Relaxed structures: PbCd3Se2Te2

In PbCd3Se2Te2, one Se atom in 8 (4-fold site) was replaced by P, Cl or Sb. All runs used one cell of 32 atoms, in which the atoms and the lattice relaxed.

PbCd3Se2Te2 (Cm), relaxed in r2SCAN:
{"group": "Cm", "cell": {"a": 16.313, "b": 4.48, "c": 7.679, "beta": 108.66}, "sites": [["Cd", "2a", 0.0098, 0.5, 0.8601], ["Cd", "2a", 0.2479, 0, 0.895], ["Cd", "2a", 0.25, 0.5, 0.3819], ["Pb", "2a", 0.4728, 0.5, 0.3863], ["Se", "2a", 0.0768, 0, 0.7782], ["Se", "2a", 0.2983, 0.5, 0.0821], ["Te", "2a", 0.0648, 0.5, 0.2537], ["Te", "2a", 0.3278, 0, 0.611]]}

PbCd3Se2Te2 (Cm), relaxed in PBEsol:
{"group": "Cm", "cell": {"a": 16.017, "b": 4.439, "c": 7.547, "beta": 107.68}, "sites": [["Cd", "2a", 0.0096, 0.5, 0.8656], ["Cd", "2a", 0.2481, 0.5, 0.3761], ["Cd", "2a", 0.2492, 0, 0.8909], ["Pb", "2a", 0.4696, 0.5, 0.3951], ["Se", "2a", 0.0775, 0, 0.7824], ["Se", "2a", 0.301, 0.5, 0.0765], ["Te", "2a", 0.0634, 0.5, 0.259], ["Te", "2a", 0.3299, 0, 0.6027]]}

PbCd3Se2Te2 (Cm), relaxed in r2SCAN+rVV10:
{"group": "Cm", "cell": {"a": 16.064, "b": 4.452, "c": 7.571, "beta": 107.45}, "sites": [["Cd", "2a", 0.0085, 0.5, 0.8657], ["Cd", "2a", 0.2475, 0.5, 0.3736], ["Cd", "2a", 0.2493, 0, 0.8912], ["Pb", "2a", 0.47, 0.5, 0.3973], ["Se", "2a", 0.0778, 0, 0.784], ["Se", "2a", 0.3024, 0.5, 0.0758], ["Te", "2a", 0.0632, 0.5, 0.2595], ["Te", "2a", 0.3294, 0, 0.601]]}

P substituting for Se (4-fold site) in PbCd3Se2Te2 (Cm), 1 in 8, spin-polarized, relaxed in r2SCAN:
32
Lattice="-3.3093 4.4816 6.9858 3.3093 4.4816 -6.9858 -16.5955 0 -0.8126" pbc="T T T"
Cd -1.061 4.432 -6.745
Cd -5.735 4.661 -6.113
Se 1.313 4.457 -5.583
Te -3.154 4.424 -4.816
Pb -14.903 4.526 -3.446
Pb -6.645 2.241 -3.165
Cd -11.323 4.435 -3.174
Cd -2.803 6.722 -3.23
Cd -2.7 2.241 -3.051
Pb -7.235 6.722 -2.709
Te -8.706 4.17 -2.022
Te -0.27 6.722 -1.86
Te -0.132 2.241 -1.824
Se -4.66 6.722 -1.297
Se -4.472 2.241 -1.089
Se -12.981 4.381 -1.101
Cd -12.74 6.722 0.128
Cd -4.37 4.531 0.241
Cd -12.591 2.241 0.503
Cd -9.044 4.302 0.873
Se -10.2 6.722 0.882
Cd -0.642 2.241 0.988
Cd -0.587 6.722 0.976
Se -1.997 4.506 1.402
P -10.301 2.241 1.613
Te -14.956 6.722 1.999
Te -15.02 2.241 2.132
Te -6.464 4.54 2.17
Pb -18.212 4.437 3.54
Cd -14.632 4.528 3.811
Te -12.015 4.793 4.964
Se -16.29 4.582 5.885

P substituting for Se (4-fold site) in PbCd3Se2Te2 (Cm), 1 in 8, spin-polarized, relaxed in PBEsol:
32
Lattice="-3.1752 4.4452 6.8708 3.1752 4.4452 -6.8708 -16.1697 0 -0.9161" pbc="T T T"
Cd -1.146 4.389 -6.67
Cd -5.643 4.661 -6.078
Se 1.219 4.428 -5.541
Te -3.149 4.358 -4.697
Pb -14.448 4.518 -3.559
Pb -6.281 2.223 -3.448
Cd -2.778 6.668 -3.187
Cd -11.006 4.369 -3.132
Cd -2.59 2.223 -2.93
Pb -7.226 6.668 -2.616
Te -8.407 3.938 -2.08
Te -0.26 6.668 -1.87
Te -0.048 2.223 -1.797
Se -4.647 6.668 -1.304
Se -4.48 2.223 -1.105
Se -12.707 4.332 -1.122
Cd -12.419 6.668 0.068
Cd -4.321 4.501 0.201
Se -9.82 6.668 0.42
Cd -12.291 2.223 0.462
Cd -8.818 4.229 0.793
Cd -0.564 6.668 0.931
Cd -0.587 2.223 0.971
Se -1.956 4.462 1.329
P -10.055 2.223 1.606
Te -14.595 6.668 1.915
Te -14.664 2.223 2.117
Te -6.324 4.532 2.174
Pb -17.623 4.372 3.312
Cd -14.182 4.521 3.738
Te -11.582 4.952 4.791
Se -15.883 4.558 5.749

P substituting for Se (4-fold site) in PbCd3Se2Te2 (Cm), 1 in 8, spin-polarized, relaxed in r2SCAN+rVV10:
32
Lattice="-3.1535 4.4779 6.8733 3.1535 4.4779 -6.8733 -16.1803 0 -0.973" pbc="T T T"
Cd -1.19 4.412 -6.66
Cd -5.669 4.694 -6.169
Se 1.202 4.459 -5.567
Te -3.206 4.375 -4.683
Pb -14.451 4.545 -3.636
Pb -6.22 2.239 -3.486
Cd -2.799 6.717 -3.206
Cd -11.011 4.407 -3.147
Cd -2.597 2.239 -2.891
Pb -7.217 6.717 -2.682
Te -8.374 3.98 -2.165
Te -0.252 6.717 -1.91
Te -0.032 2.239 -1.807
Se -4.668 6.717 -1.305
Se -4.506 2.239 -1.065
Se -12.74 4.368 -1.146
Cd -12.45 6.717 0.047
Cd -4.343 4.544 0.214
Cd -12.296 2.239 0.423
Se -9.841 6.717 0.402
Cd -8.823 4.262 0.704
Cd -0.558 6.717 0.907
Cd -0.578 2.239 0.971
Se -1.952 4.497 1.307
P -10.036 2.239 1.544
Te -14.634 6.717 1.906
Te -14.669 2.239 2.095
Te -6.359 4.581 2.191
Pb -17.604 4.411 3.237
Cd -14.165 4.549 3.727
Te -11.527 4.976 4.708
Se -15.893 4.588 5.727

Cl substituting for Se (4-fold site) in PbCd3Se2Te2 (Cm), 1 in 8, relaxed in r2SCAN:
32
Lattice="-3.0522 4.5159 7.1151 3.0522 4.5159 -7.1151 -16.1078 0 -1.2292" pbc="T T T"
Cd -5.498 4.385 -6.778
Cd -1.357 4.511 -6.695
Se 1.058 4.516 -5.599
Te -3.454 4.509 -4.696
Pb -14.504 4.595 -3.916
Cd -10.865 4.526 -3.67
Pb -6.408 6.774 -3.358
Pb -6.362 2.258 -3.33
Cd -2.774 2.258 -2.973
Cd -2.854 6.774 -3.01
Te -8.249 4.511 -2.48
Te -0.167 2.258 -1.817
Te -0.31 6.774 -1.754
Se -12.528 4.522 -1.585
Se -4.686 6.774 -1.022
Se -4.538 2.258 -0.947
Cd -12.489 2.258 -0.276
Cd -12.444 6.774 -0.196
Cd -8.551 4.647 0.337
Cd -4.409 4.521 0.42
Cl -9.899 2.258 0.6
Se -10.018 6.774 0.874
Cd -0.669 2.258 1
Cd -0.659 6.774 1.097
Se -1.994 4.516 1.516
Te -14.475 2.258 1.751
Te -14.512 6.774 1.782
Te -6.507 4.523 2.419
Pb -17.556 4.437 3.199
Cd -13.917 4.506 3.446
Te -11.301 4.521 4.635
Se -15.58 4.51 5.53

Cl substituting for Se (4-fold site) in PbCd3Se2Te2 (Cm), 1 in 8, relaxed in PBEsol:
32
Lattice="-2.9397 4.4795 7.0094 2.9397 4.4795 -7.0094 -15.8093 0 -1.3375" pbc="T T T"
Cd -5.434 4.355 -6.763
Cd -1.421 4.472 -6.616
Se 0.99 4.474 -5.568
Te -3.472 4.474 -4.617
Pb -14.169 4.523 -4.046
Cd -10.671 4.49 -3.662
Pb -6.199 2.24 -3.402
Pb -6.238 6.719 -3.426
Cd -2.771 6.719 -2.963
Cd -2.732 2.24 -2.923
Te -8.077 4.469 -2.543
Te -0.149 2.24 -1.819
Te -0.233 6.719 -1.782
Se -12.361 4.486 -1.623
Se -4.624 6.719 -1.027
Se -4.516 2.24 -0.945
Cd -12.286 2.24 -0.331
Cd -12.263 6.719 -0.255
Cd -8.374 4.604 0.247
Cd -4.361 4.487 0.393
Cl -9.715 2.24 0.51
Se -9.834 6.719 0.756
Cd -0.639 2.24 0.965
Cd -0.618 6.719 1.027
Se -1.95 4.485 1.441
Te -14.251 2.24 1.683
Te -14.294 6.719 1.718
Te -6.412 4.485 2.393
Pb -17.109 4.436 2.964
Cd -13.611 4.469 3.347
Te -11.016 4.49 4.466
Se -15.301 4.473 5.386

Cl substituting for Se (4-fold site) in PbCd3Se2Te2 (Cm), 1 in 8, relaxed in r2SCAN+rVV10:
32
Lattice="-2.9286 4.4773 7.0475 2.9286 4.4773 -7.0475 -15.8755 0 -1.3978" pbc="T T T"
Cd -5.428 4.354 -6.837
Cd -1.431 4.467 -6.682
Se 0.957 4.477 -5.577
Te -3.473 4.462 -4.657
Pb -14.251 4.533 -4.108
Cd -10.731 4.488 -3.715
Pb -6.234 2.239 -3.49
Pb -6.286 6.716 -3.489
Cd -2.797 6.716 -2.984
Cd -2.749 2.239 -2.908
Te -8.122 4.459 -2.606
Te -0.153 2.239 -1.809
Te -0.264 6.716 -1.772
Se -12.435 4.485 -1.676
Se -4.689 6.716 -1.062
Se -4.597 2.239 -0.974
Cd -12.313 2.239 -0.372
Cd -12.296 6.716 -0.292
Cd -8.356 4.6 0.21
Cd -4.359 4.487 0.366
Cl -9.746 2.239 0.463
Se -9.852 6.716 0.705
Cd -0.627 2.239 0.989
Cd -0.623 6.716 1.056
Se -1.971 4.478 1.47
Te -14.292 2.239 1.64
Te -14.346 6.716 1.679
Te -6.401 4.492 2.391
Pb -17.179 4.421 2.94
Cd -13.659 4.467 3.332
Te -11.051 4.496 4.442
Se -15.364 4.469 5.372

Sb substituting for Se (4-fold site) in PbCd3Se2Te2 (Cm), 1 in 8, spin-polarized, relaxed in r2SCAN:
32
Lattice="-3.3927 4.5078 7.0406 3.3927 4.5078 -7.0406 -16.8188 0 -0.7186" pbc="T T T"
Cd -0.951 4.477 -6.822
Cd -5.654 4.547 -6.09
Se 1.404 4.474 -5.635
Te -3.05 4.443 -4.876
Pb -15.145 4.574 -3.372
Cd -2.831 6.762 -3.276
Cd -2.674 2.254 -3.095
Cd -11.495 4.46 -3.135
Pb -6.845 2.254 -3.023
Pb -7.318 6.762 -2.463
Te -8.892 4.246 -1.935
Te -0.298 6.762 -1.866
Te -0.117 2.254 -1.826
Se -4.629 6.762 -1.284
Se -4.462 2.254 -1.141
Se -13.189 4.448 -1.077
Cd -4.343 4.539 0.218
Cd -12.904 6.762 0.208
Cd -13.017 2.254 0.494
Cd -0.691 2.254 0.975
Cd -9.046 4.468 0.951
Cd -0.57 6.762 0.983
Se -10.388 6.762 1.093
Se -1.989 4.542 1.406
Sb -10.498 2.254 1.688
Te -15.138 6.762 2.085
Te -15.329 2.254 2.243
Te -6.443 4.573 2.165
Pb -18.538 4.442 3.668
Cd -14.887 4.556 3.905
Te -12.285 4.77 5.105
Se -16.582 4.567 5.964

Sb substituting for Se (4-fold site) in PbCd3Se2Te2 (Cm), 1 in 8, spin-polarized, relaxed in PBEsol:
32
Lattice="-3.2692 4.4577 6.9454 3.2692 4.4577 -6.9454 -16.3861 0 -0.7956" pbc="T T T"
Cd -1.011 4.425 -6.79
Cd -5.557 4.574 -6.009
Se 1.324 4.432 -5.616
Te -3.006 4.376 -4.794
Pb -14.68 4.548 -3.471
Pb -6.512 2.229 -3.351
Cd -2.781 6.687 -3.248
Cd -11.165 4.377 -3.074
Cd -2.57 2.229 -3.017
Pb -7.337 6.687 -2.263
Te -8.594 3.956 -1.936
Te -0.275 6.687 -1.871
Te -0.042 2.229 -1.814
Se -4.61 6.687 -1.314
Se -4.469 2.229 -1.197
Se -12.905 4.38 -1.083
Cd -4.28 4.49 0.155
Cd -12.587 6.687 0.166
Cd -12.72 2.229 0.482
Se -9.986 6.687 0.581
Cd -8.826 4.341 0.937
Cd -0.539 6.687 0.942
Cd -0.624 2.229 0.951
Se -1.945 4.483 1.33
Sb -10.304 2.229 1.806
Te -14.761 6.687 2.028
Te -6.275 4.539 2.151
Te -14.975 2.229 2.274
Pb -17.949 4.367 3.475
Cd -14.434 4.539 3.872
Te -11.863 4.959 5.009
Se -16.174 4.535 5.863

Sb substituting for Se (4-fold site) in PbCd3Se2Te2 (Cm), 1 in 8, spin-polarized, relaxed in r2SCAN+rVV10:
32
Lattice="-3.2417 4.4871 6.9579 3.2417 4.4871 -6.9579 -16.3757 0 -0.8575" pbc="T T T"
Cd -1.053 4.439 -6.795
Cd -5.59 4.601 -6.094
Se 1.306 4.457 -5.654
Te -3.057 4.386 -4.795
Pb -14.652 4.556 -3.564
Pb -6.453 2.244 -3.392
Cd -2.775 6.731 -3.288
Cd -11.155 4.415 -3.086
Cd -2.588 2.244 -2.987
Pb -7.31 6.731 -2.33
Te -8.545 3.994 -2.012
Te -0.243 6.731 -1.923
Te -0.037 2.244 -1.827
Se -4.605 6.731 -1.335
Se -4.494 2.244 -1.156
Se -12.929 4.414 -1.109
Cd -4.295 4.535 0.163
Cd -12.612 6.731 0.151
Cd -12.719 2.244 0.441
Se -10 6.731 0.543
Cd -0.617 2.244 0.95
Cd -8.832 4.373 0.864
Cd -0.525 6.731 0.907
Se -1.936 4.517 1.303
Sb -10.285 2.244 1.75
Te -14.788 6.731 2.029
Te -6.299 4.589 2.163
Te -14.968 2.244 2.258
Pb -17.893 4.418 3.394
Cd -14.397 4.559 3.872
Te -11.787 4.98 4.946
Se -16.171 4.56 5.848
